Relaxed structures: NiIr

Films of NiIr with (110) faces were cut to different thicknesses. Each has the bulk's composition, and bare surfaces. Indices refer to the conventional cell of the ordered crystal (P4/mmm). On the cubic axes of the simpler crystal in which Ni and Ir aren't told apart, (110) is of the type {100}. The in-plane lattice was held at the bulk's, and all atoms relaxed.

The (110) surface of NiIr (P4/mmm), 3.8 Å film, relaxed in PBE (VASP):
4
Lattice="3.5749 0 0 0 3.7769 0 0 0 14.8857" pbc="T T F"
Ni 0 1.888 6.55
Ir 1.787 0 6.593
Ni 0 0 8.336
Ir 1.787 1.888 8.293

The (110) surface of NiIr (P4/mmm), 7.5 Å film, relaxed in PBE (VASP):
8
Lattice="3.5749 0 0 0 3.7769 0 0 0 18.6571" pbc="T T F"
Ir 1.787 0 6.57
Ni 0 1.888 6.564
Ni 0 0 8.403
Ir 1.787 1.888 8.369
Ir 1.787 0 10.289
Ni 0 1.888 10.254
Ni 0 0 12.093
Ir 1.787 1.888 12.087

The (110) surface of NiIr (P4/mmm), 11.3 Å film, relaxed in PBE (VASP):
12
Lattice="3.5749 0 0 0 3.7769 0 0 0 22.4284" pbc="T T F"
Ir 1.787 0 6.571
Ni 0 1.888 6.56
Ni 0 0 8.393
Ir 1.787 1.888 8.367
Ir 1.787 0 10.268
Ni 0 1.888 10.262
Ni 0 0 12.166
Ir 1.787 1.888 12.16
Ni 0 1.888 14.036
Ir 1.787 0 14.062
Ni 0 0 15.868
Ir 1.787 1.888 15.857

The (110) surface of NiIr (P4/mmm), 15.1 Å film, relaxed in PBE (VASP):
16
Lattice="3.5749 0 0 0 3.7769 0 0 0 26.1998" pbc="T T F"
Ir 1.787 0 6.568
Ni 0 1.888 6.558
Ni 0 0 8.392
Ir 1.787 1.888 8.364
Ir 1.787 0 10.269
Ni 0 1.888 10.264
Ni 0 0 12.158
Ir 1.787 1.888 12.158
Ir 1.787 0 14.042
Ni 0 1.888 14.042
Ni 0 0 15.935
Ir 1.787 1.888 15.931
Ir 1.787 0 17.836
Ni 0 1.888 17.808
Ni 0 0 19.641
Ir 1.787 1.888 19.632
